Relaxed structures: ZnTiO3

The amount of Ni in ZnTiO3 was varied, by putting it in place of one Zn atom in cells of 40 and 20 atoms. In each cell the atoms and the lattice relaxed.

Ni substituting for Zn in ZnTiO3 (R-3), 12.5% Ni, spin-polarized, relaxed in HSE06:
{"group": "R3", "cell": {"a": 10.125, "c": 13.895}, "sites": [["Ni", "3a", 0, 0, 0.8516], ["O", "9b", 0.0076, 0.3219, 0.0782], ["O", "9b", 0.0079, 0.8215, 0.0791], ["O", "9b", 0.0119, 0.8538, 0.7466], ["O", "9b", 0.019, 0.6751, 0.589], ["O", "9b", 0.0192, 0.1746, 0.5885], ["O", "9b", 0.158, 0.4832, 0.5889], ["O", "9b", 0.1595, 0.0118, 0.2548], ["O", "9b", 0.1744, 0.1553, 0.4119], ["Ti", "3a", 0, 0, 0.3535], ["Ti", "3a", 0, 0, 0.6458], ["Ti", "9b", 0.0013, 0.5002, 0.6462], ["Ti", "9b", 0.1671, 0.8326, 0.6867], ["Zn", "3a", 0, 0, 0.1386], ["Zn", "9b", 0.0001, 0.5002, 0.1389], ["Zn", "9b", 0.0002, 0.5003, 0.8612]]}

Ni substituting for Zn in ZnTiO3 (R-3), 12.5% Ni, spin-polarized, relaxed in PBEsol:
{"group": "R3", "cell": {"a": 10.107, "c": 13.788}, "sites": [["Ni", "3a", 0, 0, 0.8501], ["O", "9b", 0.0083, 0.3233, 0.0788], ["O", "9b", 0.0087, 0.823, 0.08], ["O", "9b", 0.0112, 0.8538, 0.7484], ["O", "9b", 0.018, 0.6761, 0.5884], ["O", "9b", 0.0185, 0.1752, 0.5879], ["O", "9b", 0.1592, 0.0107, 0.2538], ["O", "9b", 0.161, 0.4857, 0.5877], ["O", "9b", 0.175, 0.1567, 0.4127], ["Ti", "3a", 0, 0, 0.3541], ["Ti", "3a", 0, 0, 0.6458], ["Ti", "9b", 0.0018, 0.5004, 0.6452], ["Ti", "9b", 0.167, 0.8324, 0.6873], ["Zn", "3a", 0, 0, 0.1393], ["Zn", "9b", 0, 0.5001, 0.8604], ["Zn", "9b", 0.1666, 0.8333, 0.473]]}

Ni substituting for Zn in ZnTiO3 (R-3), 12.5% Ni, spin-polarized, relaxed in r2SCAN:
{"group": "R3", "cell": {"a": 10.131, "c": 13.853}, "sites": [["Ni", "3a", 0, 0, 0.8509], ["O", "9b", 0.008, 0.3231, 0.0789], ["O", "9b", 0.0084, 0.8228, 0.0799], ["O", "9b", 0.0109, 0.8532, 0.7476], ["O", "9b", 0.0182, 0.6756, 0.5883], ["O", "9b", 0.0184, 0.175, 0.5878], ["O", "9b", 0.1591, 0.0107, 0.254], ["O", "9b", 0.1595, 0.4843, 0.5879], ["O", "9b", 0.1748, 0.1565, 0.4127], ["Ti", "3a", 0, 0, 0.3544], ["Ti", "3a", 0, 0, 0.6451], ["Ti", "9b", 0.0014, 0.5002, 0.6452], ["Ti", "9b", 0.167, 0.8326, 0.6876], ["Zn", "3a", 0, 0, 0.1395], ["Zn", "9b", 0, 0.5001, 0.1398], ["Zn", "9b", 0.0001, 0.5002, 0.8603]]}

Ni substituting for Zn in ZnTiO3 (R-3), 12.5% Ni, spin-polarized, relaxed in HISS:
{"group": "R3", "cell": {"a": 10.084, "c": 13.823}, "sites": [["Ni", "3a", 0, 0, 0.8523], ["O", "9b", 0.0077, 0.3222, 0.0781], ["O", "9b", 0.008, 0.8217, 0.079], ["O", "9b", 0.0117, 0.8536, 0.7464], ["O", "9b", 0.0189, 0.6751, 0.5891], ["O", "9b", 0.0191, 0.1746, 0.5886], ["O", "9b", 0.1579, 0.483, 0.5892], ["O", "9b", 0.1594, 0.0116, 0.255], ["O", "9b", 0.1745, 0.1554, 0.4117], ["Ti", "3a", 0, 0, 0.3529], ["Ti", "3a", 0, 0, 0.6463], ["Ti", "9b", 0.0012, 0.5001, 0.6468], ["Ti", "9b", 0.1671, 0.8327, 0.6862], ["Zn", "3a", 0, 0, 0.1378], ["Zn", "9b", 0.0002, 0.5003, 0.1381], ["Zn", "9b", 0.0003, 0.5003, 0.862]]}

Ni substituting for Zn in ZnTiO3 (R-3), 25% Ni, spin-polarized, relaxed in HSE06:
20
Lattice="-5.0565 0 0 -2.5282 -4.3791 0 0 2.9194 9.252" pbc="T T T"
Ti -2.528 -1.46 0.287
O -3.515 -2.816 1.116
O -5.917 -1.636 1.116
O -3.21 0.073 1.116
Zn -5.056 0 1.968
Ni -5.056 -2.919 2.576
O -6.867 -2.989 3.542
O -4.212 -1.317 3.542
O -1.563 -0.073 3.542
Ti -2.528 -1.46 4.324
Ti -5.056 0 4.899
O -6.04 -1.354 5.721
O -3.392 -0.174 5.721
O -0.681 1.529 5.721
Zn -2.528 1.46 6.515
Zn -2.528 -1.46 7.304
O -4.365 -1.531 8.181
O -1.672 0.167 8.181
O -4.076 1.365 8.181
Ti -5.056 0 8.967

Ni substituting for Zn in ZnTiO3 (R-3), 25% Ni, spin-polarized, relaxed in PBEsol:
20
Lattice="-5.0456 0 0 -2.5228 -4.3696 0 0 2.9131 9.1705" pbc="T T T"
Ti -2.523 -1.457 0.294
O -3.509 -2.82 1.13
O -5.894 -1.629 1.13
O -3.21 0.08 1.13
Zn -5.046 0 1.966
Ni -5.046 -2.913 2.529
O -6.821 -2.988 3.494
O -4.223 -1.339 3.494
O -1.571 -0.043 3.494
Ti -2.523 -1.457 4.265
Ti -5.046 0 4.86
O -6.028 -1.362 5.678
O -3.375 -0.169 5.678
O -0.689 1.532 5.678
Zn -2.523 1.457 6.463
Zn -2.523 -1.457 7.227
O -4.343 -1.534 8.102
O -1.679 0.159 8.102
O -4.069 1.375 8.102
Ti -5.046 0 8.89

Ni substituting for Zn in ZnTiO3 (R-3), 25% Ni, spin-polarized, relaxed in r2SCAN:
20
Lattice="-5.0595 0 0 -2.5298 -4.3817 0 0 2.9211 9.2237" pbc="T T T"
Ti -2.53 -1.461 0.297
O -3.515 -2.828 1.125
O -5.912 -1.63 1.125
O -3.221 0.076 1.125
Zn -5.06 0 1.974
Ni -5.06 -2.921 2.557
O -6.857 -2.994 3.519
O -4.224 -1.328 3.519
O -1.568 -0.059 3.519
Ti -2.53 -1.461 4.297
Ti -5.06 0 4.896
O -6.042 -1.366 5.713
O -3.386 -0.168 5.713
O -0.692 1.533 5.713
Zn -2.53 1.461 6.509
Zn -2.53 -1.461 7.27
O -4.357 -1.536 8.145
O -1.681 0.16 8.145
O -4.08 1.376 8.145
Ti -5.06 0 8.93

Ni substituting for Zn in ZnTiO3 (R-3), 25% Ni, spin-polarized, relaxed in HISS:
20
Lattice="-5.037 0 0 -2.5185 -4.3621 0 0 2.9081 9.2067" pbc="T T T"
Ti -2.518 -1.454 0.277
O -3.501 -2.807 1.107
O -5.893 -1.628 1.107
O -3.199 0.073 1.107
Zn -5.037 0 1.945
Ni -5.037 -2.908 2.573
O -6.843 -2.978 3.528
O -4.195 -1.309 3.528
O -1.555 -0.075 3.528
Ti -2.518 -1.454 4.314
Ti -5.037 0 4.868
O -6.016 -1.351 5.693
O -3.377 -0.173 5.693
O -0.68 1.524 5.693
Zn -2.518 1.454 6.472
Zn -2.518 -1.454 7.278
O -4.346 -1.526 8.143
O -1.667 0.165 8.143
O -4.061 1.361 8.143
Ti -5.037 0 8.929
